Relaxed structures: Mo7Ag

One point defect at a time was put into Mo7Ag: Ag-on-Mo antisite (site 3 of 3); B interstitial. The perfect cell has 32 atoms. Its lattice was held, and the atoms relaxed.

A neutral Ag-on-Mo antisite (site 3 of 3) in Mo7Ag (P4/mmm), 32-atom cell, relaxed in r2SCAN:
{"group": "Fmmm", "cell": {"a": 12.601, "b": 12.601, "c": 12.768}, "sites": [["Ag", "4a", 0, 0, 0], ["Ag", "8d", 0.25, 0, 0.25], ["Ag", "8g", 0.2461, 0, 0], ["Mo", "4b", 0, 0, 0.5], ["Mo", "8c", 0, 0.25, 0.25], ["Mo", "8e", 0.25, 0.25, 0], ["Mo", "8f", 0.25, 0.25, 0.25], ["Mo", "8h", 0, 0.2486, 0], ["Mo", "8i", 0, 0, 0.247], ["Mo", "32p", 0.1193, 0.1277, 0.3757], ["Mo", "32p", 0.1243, 0.1345, 0.1278]]}

A neutral Ag-on-Mo antisite (site 3 of 3) in Mo7Ag (P4/mmm), 32-atom cell, relaxed in PBEsol:
{"group": "Fmmm", "cell": {"a": 12.514, "b": 12.514, "c": 12.685}, "sites": [["Ag", "4a", 0, 0, 0], ["Ag", "8d", 0.25, 0, 0.25], ["Ag", "8g", 0.2467, 0, 0], ["Mo", "4b", 0, 0, 0.5], ["Mo", "8c", 0, 0.25, 0.25], ["Mo", "8e", 0.25, 0.25, 0], ["Mo", "8f", 0.25, 0.25, 0.25], ["Mo", "8h", 0, 0.2485, 0], ["Mo", "8i", 0, 0, 0.2469], ["Mo", "32p", 0.1194, 0.1278, 0.3756], ["Mo", "32p", 0.1245, 0.1342, 0.1276]]}

A neutral B interstitial in Mo7Ag (P4/mmm), 32-atom cell, relaxed in r2SCAN:
{"group": "Fmm2", "cell": {"a": 12.601, "b": 12.768, "c": 12.601}, "sites": [["Ag", "4a", 0, 0, 0.4148], ["Ag", "4a", 0, 0, 0.8719], ["Ag", "8c", 0, 0.2487, 0.3768], ["B", "4a", 0, 0, 0.2567], ["Mo", "4a", 0, 0, 0.0923], ["Mo", "4a", 0, 0, 0.6356], ["Mo", "8b", 0.25, 0.25, 0.1316], ["Mo", "8b", 0.25, 0.25, 0.3774], ["Mo", "8c", 0, 0.2483, 0.1277], ["Mo", "8d", 0.2475, 0, 0.3797], ["Mo", "8d", 0.2491, 0, 0.1282], ["Mo", "16e", 0.1235, 0.1187, 0.2484], ["Mo", "16e", 0.1313, 0.1264, 0.7516], ["Mo", "16e", 0.1316, 0.1274, 0.0022], ["Mo", "16e", 0.1319, 0.1299, 0.5131]]}

A neutral B interstitial in Mo7Ag (P4/mmm), 32-atom cell, relaxed in PBEsol:
{"group": "Fmm2", "cell": {"a": 12.514, "b": 12.685, "c": 12.514}, "sites": [["Ag", "4a", 0, 0, 0.4151], ["Ag", "4a", 0, 0, 0.8721], ["Ag", "8c", 0, 0.2485, 0.3766], ["B", "4a", 0, 0, 0.2567], ["Mo", "4a", 0, 0, 0.0923], ["Mo", "4a", 0, 0, 0.6354], ["Mo", "8b", 0.25, 0.25, 0.132], ["Mo", "8b", 0.25, 0.25, 0.3773], ["Mo", "8c", 0, 0.2484, 0.1277], ["Mo", "8d", 0.2475, 0, 0.3796], ["Mo", "8d", 0.2492, 0, 0.1279], ["Mo", "16e", 0.1237, 0.1189, 0.2487], ["Mo", "16e", 0.1313, 0.1263, 0.7517], ["Mo", "16e", 0.1317, 0.1278, 0.002], ["Mo", "16e", 0.1321, 0.1302, 0.5129]]}
